Computed properties of Nb6AlAs (Pm-3)

The starting structure is that of V3Si (Pm-3n), with V replaced by Nb and Si replaced by equal parts of Al and As in one ordered arrangement.

How was it computed?
Structure relaxed by PBEsol in the program VASP. Relaxed separately: the machine-learned potential PET-OMAD-S.

Computing times, on virtual CPUs of a shared server
Method | k-points | One run
PBEsol (VASP) | 8×8×8 | not given
MS2 (GPAW) | 8×8×8 | 1.9 min on 6 CPUs
PET-OMAD-S | n/a | under 1 s on 1 CPU
One run is the wall time to compute the 8-atom cell from scratch, at fixed geometry with those k-points, plus any analysis of its bands, orbitals and charges, which differs between methods.

The density of states is a broadened average over interpolated bands, and can be 20% or more from the value at the Fermi level itself.

Where are the atoms?
{"space_group": "Pm-3 (No. 200)", "abc_angstrom": [5.11, 5.11, 5.11], "angles": [90, 90, 90], "sites": [["Al", "1a", 0, 0, 0], ["As", "1b", 0.5, 0.5, 0.5], ["Nb", "6g", 0, 0.2513, 0.5]]}

What does the calculation predict?
Formation energy (eV/atom): PBEsol gives −0.309, PET-OMAD-S gives −0.295
Volume per atom (Å³): PBEsol gives 16.68, PET-OMAD-S gives 16.78
Bulk modulus (GPa): PET-OMAD-S gives 150
Density of states at E_F (states/eV per atom): PBEsol gives 1.19

It has no band gap in PBEsol, and the states at the Fermi level are mainly Nb d.

What is known of its stability?
At 0 K, PET-OMAD-S finds no imaginary vibration in a supercell of 64 atoms.